Relaxed structures: Zr3C2Si

One point defect at a time was put into Zr3C2Si: C vacancy; Si vacancy; O interstitial. The perfect cell has 36 atoms. Its lattice was held, and the atoms relaxed.

Zr3C2Si (P63/mmc), relaxed in PBEsol:
{"group": "P6_3/mmc", "cell": {"a": 3.308, "c": 18.774}, "sites": [["C", "4f", "1/3", "2/3", 0.5739], ["Si", "2b", 0, 0, 0.25], ["Zr", "2a", 0, 0, 0], ["Zr", "4f", "1/3", "2/3", 0.1384]]}

A neutral C vacancy in Zr3C2Si (P63/mmc), 36-atom cell, relaxed in r2SCAN:
35
Lattice="5.0148 2.8953 0 0 -5.7906 0 0 0 -18.8655" pbc="T T T"
C 0 -1.927 -17.469
C 3.34 -1.932 -17.469
C 1.674 0.963 -17.469
Zr 0 -3.86 -16.264
Zr 1.672 -0.966 -16.252
Zr 3.344 1.93 -16.252
Si 0.005 -5.75 -14.16
Si 1.639 -2.92 -14.16
Si 3.372 -0.016 -14.16
Zr 1.672 -0.966 -12.087
Zr 3.344 1.93 -12.087
Zr 0 -3.86 -12.027
C 0 -1.916 -10.825
C 3.331 -1.937 -10.825
C 1.684 0.958 -10.825
Zr 1.74 -2.856 -9.475
Zr 0 -0.079 -9.475
Zr 3.275 0.04 -9.476
C 1.672 -0.965 -8.041
C 3.343 1.93 -8.041
Zr 3.233 -1.994 -6.772
Zr 0 -1.802 -6.772
Zr 1.782 0.901 -6.772
Si 0 -5.42 -4.74
Si 1.35 -3.081 -4.74
Si 3.665 -0.186 -4.74
Zr 0 -1.913 -2.615
Zr 3.328 -1.939 -2.615
Zr 1.687 0.956 -2.615
C 0 -3.86 -1.387
C 1.672 -0.965 -1.417
C 3.343 1.93 -1.417
Zr 0 -5.783 -0.004
Zr 1.665 -2.899 -0.004
Zr 3.35 -0.004 -0.004

A neutral Si vacancy in Zr3C2Si (P63/mmc), 36-atom cell, relaxed in r2SCAN:
{"group": "P-62m", "cell": {"a": 5.791, "c": 18.866}, "sites": [["C", "6i", 0, 0.3358, 0.3282], ["C", "6i", 0, 0.6671, 0.178], ["Si", "1a", 0, 0, 0], ["Si", "2c", "1/3", "2/3", 0], ["Si", "2d", "1/3", "2/3", 0.5], ["Zr", "2e", 0, 0, 0.2528], ["Zr", "4h", "1/3", "2/3", 0.2522], ["Zr", "6i", 0, 0.3333, 0.1135], ["Zr", "6i", 0, 0.6609, 0.3914]]}

A neutral Si vacancy in Zr3C2Si (P63/mmc), 36-atom cell, relaxed in PBEsol:
{"group": "P-62m", "cell": {"a": 5.729, "c": 18.774}, "sites": [["C", "6i", 0, 0.3357, 0.3278], ["C", "6i", 0, 0.667, 0.1783], ["Si", "1a", 0, 0, 0], ["Si", "2c", "1/3", "2/3", 0], ["Si", "2d", "1/3", "2/3", 0.5], ["Zr", "2e", 0, 0, 0.2527], ["Zr", "4h", "1/3", "2/3", 0.2522], ["Zr", "6i", 0, 0.3334, 0.1139], ["Zr", "6i", 0, 0.662, 0.391]]}

A neutral O interstitial in Zr3C2Si (P63/mmc), 36-atom cell, relaxed in r2SCAN:
{"group": "Amm2", "cell": {"a": 18.866, "b": 10.03, "c": 5.791}, "sites": [["C", "4c", 0.1737, 0, 0.6662], ["C", "4c", 0.3209, 0, 0.3355], ["C", "8f", 0.174, 0.1668, 0.166], ["C", "8f", 0.3217, 0.1655, 0.8319], ["O", "2b", 0.5, 0, 0.6289], ["Si", "2a", 0, 0, 0.0097], ["Si", "2b", 0.5, 0, 0.105], ["Si", "4d", 0, 0.1716, 0.4944], ["Si", "4e", 0.5, 0.1642, 0.4789], ["Zr", "4c", 0.1101, 0, 0.3335], ["Zr", "4c", 0.2484, 0, 0.0005], ["Zr", "4c", 0.3855, 0, 0.6665], ["Zr", "8f", 0.1103, 0.1661, 0.8321], ["Zr", "8f", 0.2483, 0.1668, 0.4985], ["Zr", "8f", 0.386, 0.1678, 0.1646]]}

A neutral O interstitial in Zr3C2Si (P63/mmc), 36-atom cell, relaxed in PBEsol:
{"group": "Amm2", "cell": {"a": 18.774, "b": 9.923, "c": 5.729}, "sites": [["C", "4c", 0.179, 0, 0.6652], ["C", "4c", 0.3256, 0, 0.3338], ["C", "8f", 0.1786, 0.1658, 0.1679], ["C", "8f", 0.3255, 0.1668, 0.834], ["O", "2a", 0, 0, 0.3662], ["Si", "2a", 0, 0, 0.9035], ["Si", "2b", 0.5, 0, 0.9922], ["Si", "4d", 0, 0.1679, 0.5203], ["Si", "4e", 0.5, 0.1704, 0.5047], ["Zr", "4c", 0.1141, 0, 0.3332], ["Zr", "4c", 0.2515, 0, 0.9998], ["Zr", "4c", 0.3893, 0, 0.6666], ["Zr", "8f", 0.1144, 0.1677, 0.8352], ["Zr", "8f", 0.2517, 0.1667, 0.5012], ["Zr", "8f", 0.3893, 0.1662, 0.1678]]}
